YZnNiGe2 (I-4m2)

This crystal was derived from YCuNiGe2 (I-4m2) by replacing Cu by Zn.

The geometry is from r2SCAN (our DFT code, 500 eV cutoff) under symmetry constraints. Values from PBEsol (our DFT code) follow a separate relaxation.

Computing times, on virtual CPUs of a shared AMD EPYC server
Method | k-points | One run
r2SCAN (our DFT code) | 10×10×10 | 68 s on 1 CPU
PBEsol (our DFT code) | 10×10×10 | 56 s on 1 CPU
OFR2 (VASP) | 10×10×10 | not given
r2SCAN+rVV10 (VASP) | 10×10×10 | not given
HSE06 (our DFT code) | 8×8×8 | 1.7 min on 4 CPUs
HSE03 (our DFT code) | 8×8×8 | 98 s on 4 CPUs
One run is the wall time to compute the 5-atom cell from scratch, at fixed geometry with those k-points, plus any analysis of its bands, orbitals and charges, which differs between methods.

The properties listed below are for a state with no moment on Ni. The plasma energy is the unscreened one, from the bands' slopes on the Fermi surface, which was sampled on a fine grid of its own, and not on the k-mesh. It is not the plasmon's energy, which is shifted by transitions between bands. Among metals that have been measured, Drude fits to optical data mostly come within 10% of such values for simple and noble metals. They are up to about 40% lower for transition metals and their compounds, and lower still for strongly correlated ones. The mean over directions is a root mean square. The resistivity is only the part that phonons cause in a perfect, ordered crystal, by the Boltzmann equation with harmonic phonons and no thermal expansion. In tests, half of 74 compounds measured 1.1 to 2 times r2SCAN's value, or 1.2 to 2.1 times PBEsol's, in part from their defects. A quarter measured more, carbides often several times as much, and a few about a third less than was computed. The mean over directions is the inverse of the mean conductivity, and is near a polycrystal's value.

data_YZnNiGe2
_symmetry_space_group_name_H-M 'I-4m2'
_symmetry_Int_Tables_number 119
_cell_length_a 4.016
_cell_length_b 4.016
_cell_length_c 10.393
_cell_angle_alpha 90
_cell_angle_beta 90
_cell_angle_gamma 90
loop_
_atom_site_label
_atom_site_fract_x
_atom_site_fract_y
_atom_site_fract_z
Ni1 0.5 0 0.25
Zn1 0 0.5 0.25
Ge1 0 0 0.3813
Y1 0 0 0

Formation energy (eV/atom): r2SCAN gives −0.598, PBEsol gives −0.615
Volume per atom (Å³): r2SCAN gives 16.76, PBEsol gives 16.41
Resistivity from phonons at 300 K (mean over directions), in μΩ cm: r2SCAN gives 17.6, PBEsol gives 16.4
Drude plasma energy (mean over directions), in eV: r2SCAN gives 4.12, PBEsol gives 4.02

It has no band gap in r2SCAN, and the states at the Fermi level are mainly Y d and Ni d. It has none in HSE06 or HSE03 either.

At 0 K, r2SCAN finds no imaginary vibration in a supercell of 320 atoms.